Crystal record: TmNi3Ga2 (P6/mmm)

The starting structure is Materials Project mp-1106118.

VASP relaxed the atoms and the lattice in PBE, with PBE PAW potentials (Ni_pv, Ga_d, Tm_3), a 520 eV cutoff, Gaussian smearing of 0.1 eV and 4×4×7 k-points along the computed cell's own vectors. The spins are collinear and spin–orbit coupling is left out, so no moment has an orbital part. An atom's moment is the part within a sphere round it, so the atoms' moments needn't add up to the cell's.

Computing times, on virtual CPUs of a shared Intel Xeon server
Method | k-points | Work | Runs | Total CPU time
PBE (VASP) | 4×4×7 | 1 cell of 18 atoms, relaxed | 4 | 2.7 h
A total includes any relaxation, mostly from another method's geometry, and further runs for band edges, spin states, other properties or references, whose cells and meshes can differ.

The 4f electrons of Tm are frozen in the core, as in Tm³⁺, so no computed moment includes theirs. By Hund's rules the free ion has 7 μB, from spin and orbit together, and a crystal's field can lower that. The PBE formation energy is against the pure elements, each relaxed by the same method, and has no fitted corrections. In a test on known compounds, such values lay typically 0.05 eV per atom from measured enthalpies, and over 0.18 in one case of ten. It doesn't show whether the crystal is stable against other compounds.

The crystal is hexagonal, P6/mmm (No. 191), with a = 8.852 Å, c = 3.927 Å. These and the sites are of the conventional cell, and the computed one has 18 atoms.

Element | Site | Position | Spin moment in PBE, without the 4f electrons of Tm (μB)
Ni | 3f | 0, 1/2, 0 | 0.00
Ni | 6l | 0.1799, 0.3598, 0 | 0.00
Ga | 6k | 0, 0.3160, 1/2 | 0.00
Tm | 1a | 0, 0, 0 | 0.00
Tm | 2d | 1/3, 2/3, 1/2 | 0.00

Property | Method and value
Net spin moment of the 18-atom cell, without the 4f electrons of Tm | PBE gives 0.00 μB
Formation energy | PBE gives −0.554 eV/atom
Volume | PBE gives 14.80 Å³ per atom

In PBE the state given has no atom with a moment of 0.1 μB or more, and no gap or one of under 0.1 eV. Its spins started with sizes of 1.5 μB on Ni. The crystal was first relaxed from a start with parallel spins, and two other patterns of signs were then tried at that geometry. Both ended with much the same moments as the first. An order that wasn't tried may lie lower. The relaxation kept the symmetry of the atoms and their starting spins. Any distortions of under 0.02 Å were then averaged out.